Crystal record: Rb2CaThO4 (P2/m)

This crystal was derived from Rb2CaThS4 (P2/m) by replacing S by O.

We optimised the atoms and lattice with plane-wave r2SCAN in our DFT code, keeping the symmetry. We then ran the hybrid HSE06 (our DFT code) and the hybrid DD-r2SCANH+SOC (our DFT code) on the result. For comparison we relaxed it with PBEsol (our DFT code).

Computing times, on virtual CPUs of a shared AMD EPYC server
Method | k-points | One run
r2SCAN (our DFT code) | 4×7×4 | 39 s on 1 CPU
PBEsol (our DFT code) | 4×7×4 | 27 s on 1 CPU
r2SCAN+rVV10 (our DFT code) | 4×7×4 | 22 s on 1 CPU
HSE06 (our DFT code) | 2×4×2 | 33 s on 1 CPU
DD-r2SCANH+SOC (our DFT code) | 2×4×2 | 2.7 min on 2 CPUs
One run is the wall time to compute the 8-atom cell from scratch, at fixed geometry with those k-points, plus any analysis of its bands, orbitals and charges, which differs between methods. One run of DD-r2SCANH+SOC (our DFT code) leaves out the run for its permittivity.

DD-r2SCANH is a dielectric-dependent global hybrid on r2SCAN, whose share of exact exchange is 1/ε∞. By the cell's electronic permittivity in r2SCAN, 1/ε∞ is 30.0%.

data_Rb2CaThO4
_symmetry_space_group_name_H-M 'P2/m'
_symmetry_Int_Tables_number 10
_cell_length_a 6.174
_cell_length_b 3.662
_cell_length_c 6.846
_cell_angle_alpha 90
_cell_angle_beta 107.6
_cell_angle_gamma 90
loop_
_atom_site_label
_atom_site_fract_x
_atom_site_fract_y
_atom_site_fract_z
O1 0.2422 0 0.6782
O2 0.2836 0.5 0.3184
Ca1 0 0.5 0.5
Rb1 0 0 0
Rb2 0.5 0.5 0
Th1 0.5 0 0.5

Rb has 6 O at 2.88 to 3.01 Å; Ca has 6 O at 2.43 to 2.44 Å; Th has 6 O at 2.28 to 2.38 Å.

Property | Method and value
Band gap (eV) | r2SCAN gives 3.65, HSE06 gives 4.59, PBEsol gives 3.10, DD-r2SCANH+SOC gives 5.86
Formation energy (eV/atom) | r2SCAN gives −2.847, PBEsol gives −2.671
Volume per atom (Å³) | r2SCAN gives 18.44, PBEsol gives 18.06
Mean static permittivity | r2SCAN gives 13.2, PBEsol gives 14.3
Bulk modulus (GPa) | PBEsol gives 72
Harmonic-mean electron mass (m_e) | r2SCAN gives 0.666, PBEsol gives 0.617

In r2SCAN the gap is indirect; the valence edge is mainly O p; the conduction edge is mainly Th d and Rb d. LMBJ in the program VASP has no result, as it failed a test of convergence.

At 0 K, r2SCAN finds no imaginary vibration at the zone centre.